Relaxed structures: Li2Bi2Se3S

Films of Li2Bi2Se3S with (100) faces were cut to different thicknesses. Each has the bulk's composition, and bare surfaces. Indices refer to the conventional cell of the ordered crystal (Imm2). On the tetragonal axes of the simpler crystal in which Se and S aren't told apart, (100) is of the type {100}. The in-plane lattice was held at the bulk's, and all atoms relaxed.

The (100) surface of Li2Bi2Se3S (Imm2), 5.6 Å film, relaxed in LDA (GPAW):
16
Lattice="5.6882 0 0 0 11.2372 0 0 0 15.8076" pbc="T T F"
Se 0 0.116 6.308
Se 2.844 8.438 6.25
Bi 0 8.464 6.508
Bi 2.844 0.031 6.573
Se 0 5.515 6.594
S 2.844 2.902 6.795
Li 2.844 5.442 6.898
Li 0 2.803 6.957
Li 2.844 8.421 8.85
Li 0 11.061 8.91
S 0 8.521 9.013
Bi 0 5.649 9.235
Se 2.844 11.133 9.214
Bi 2.844 2.846 9.3
Se 2.844 5.735 9.5
Se 0 2.819 9.557

The (100) surface of Li2Bi2Se3S (Imm2), 8.4 Å film, relaxed in LDA (GPAW):
24
Lattice="5.6882 0 0 0 11.2372 0 0 0 18.6151" pbc="T T F"
Bi 2.844 0.205 6.532
Se 0 5.596 6.46
Se 0 0.067 6.615
S 2.844 2.821 6.593
Bi 0 8.346 6.648
Se 2.844 8.438 6.627
Li 0 2.799 6.72
Li 2.844 5.608 6.695
Se 0 2.729 9.308
Bi 2.844 2.849 9.308
Bi 0 5.545 9.308
Se 2.844 5.678 9.308
S 0 8.432 9.308
Li 2.844 8.437 9.308
Li 0 11.053 9.308
Se 2.844 11.127 9.308
Li 0 2.799 11.895
Li 2.844 5.608 11.92
Se 0 0.067 12
S 2.844 2.821 12.022
Bi 0 8.346 11.967
Se 2.844 8.438 11.989
Bi 2.844 0.205 12.084
Se 0 5.596 12.155

The (100) surface of Li2Bi2Se3S (Imm2), 11.2 Å film, relaxed in LDA (GPAW):
32
Lattice="5.6882 0 0 0 11.2372 0 0 0 21.4227" pbc="T T F"
Se 2.844 8.426 6.396
Bi 2.844 0.04 6.484
Se 0 0.116 6.458
Se 0 5.531 6.515
Bi 0 8.482 6.57
S 2.844 2.895 6.711
Li 2.844 5.431 6.818
Li 0 2.828 6.887
S 0 8.493 9.098
Li 2.844 8.45 9.135
Se 2.844 11.153 9.137
Bi 0 5.628 9.188
Li 0 11.083 9.181
Bi 2.844 2.834 9.252
Se 0 2.81 9.532
Se 2.844 5.696 9.495
Se 0 0.077 11.927
Se 2.844 8.429 11.891
Bi 2.844 0.01 12.234
Li 2.844 5.464 12.242
Bi 0 8.452 12.171
Li 0 2.831 12.288
S 2.844 2.874 12.324
Se 0 5.535 12.286
Li 2.844 8.447 14.535
Li 0 11.05 14.604
S 0 8.514 14.712
Bi 2.844 2.863 14.852
Bi 0 5.658 14.938
Se 2.844 11.15 14.908
Se 0 2.807 15.026
Se 2.844 5.735 14.964

The (100) surface of Li2Bi2Se3S (Imm2), 14.0 Å film, relaxed in LDA (GPAW):
40
Lattice="5.6882 0 0 0 11.2372 0 0 0 24.2302" pbc="T T F"
Se 0 5.594 6.449
Bi 2.844 0.128 6.531
Se 2.844 8.447 6.546
Se 0 0.096 6.574
S 2.844 2.853 6.641
Li 2.844 5.498 6.737
Bi 0 8.424 6.692
Li 0 2.82 6.801
Bi 0 5.573 9.21
Se 2.844 11.144 9.244
Bi 2.844 2.862 9.268
Li 2.844 8.445 9.291
S 0 8.457 9.296
Li 0 11.074 9.298
Se 0 2.751 9.424
Se 2.844 5.701 9.397
Se 0 0.049 12.115
Bi 2.844 0.15 12.115
Li 0 2.809 12.115
S 2.844 2.803 12.115
Se 0 5.592 12.115
Li 2.844 5.563 12.115
Bi 0 8.371 12.115
Se 2.844 8.435 12.115
Se 0 2.751 14.806
Se 2.844 5.701 14.834
Li 2.844 8.445 14.939
S 0 8.457 14.934
Li 0 11.074 14.932
Bi 2.844 2.862 14.963
Bi 0 5.573 15.02
Se 2.844 11.144 14.986
Li 0 2.82 17.429
Li 2.844 5.498 17.493
Bi 0 8.424 17.538
S 2.844 2.853 17.589
Se 0 0.096 17.656
Bi 2.844 0.128 17.7
Se 2.844 8.447 17.684
Se 0 5.594 17.781
